Computed properties of RuNi2Si (Fm-3m)

This crystal was modelled from RuCo2Ge (Fm-3m; itself made from Co2FeSi by substitution) by replacing Co by Ni, then replacing Ge by Si.

Structure relaxed by PBE in the program GPAW. Also run on that structure: LAK (VASP). Relaxed separately: the machine-learned potential MACE-MPA-0.

Computing times, on virtual CPUs of a shared server
Method | k-points | One run
PBE (GPAW) | 11×11×11 | 2.2 min on 2 CPUs
LAK (VASP) | 11×11×11 | not given
MACE-MPA-0 | n/a | under 1 s on 1 CPU
One run is the wall time to compute the 4-atom cell from scratch, at fixed geometry with those k-points, plus any analysis of its bands, orbitals and charges, which differs between methods.

A machine-learned potential finds that this structure, once disturbed, distorts and gains at least 221 meV per atom. The density of states is a broadened average over interpolated bands, and can be 20% or more from the value at the Fermi level itself. The properties listed below are for a state with no moment on Ni. The Fermi velocity is from interpolated bands, which at times puts it 10 to 20% too low.

The crystal is cubic (Fm-3m). Its primitive cell in fractional coordinates:
a, b, c = 4.072, 4.072, 4.072 Å; α, β, γ = 60°, 60°, 60°
Ni 0.75 0.75 0.75
Ni 0.25 0.25 0.25
Si 0.5 0.5 0.5
Ru 0 0 0

Formation energy (eV/atom): PBE gives −0.048, MACE-MPA-0 gives −0.022
Volume per atom (Å³): PBE gives 11.93, MACE-MPA-0 gives 11.87
Density of states at E_F (states/eV per atom): PBE gives 1.18, LAK gives 0.95
Mean Fermi velocity (10⁵ m/s): PBE gives 1.7, LAK gives 2.0

It has no band gap in PBE, and the states at the Fermi level are mainly Ru d and Ni d.

At 0 K, MACE-MPA-0 finds it unstable against strain.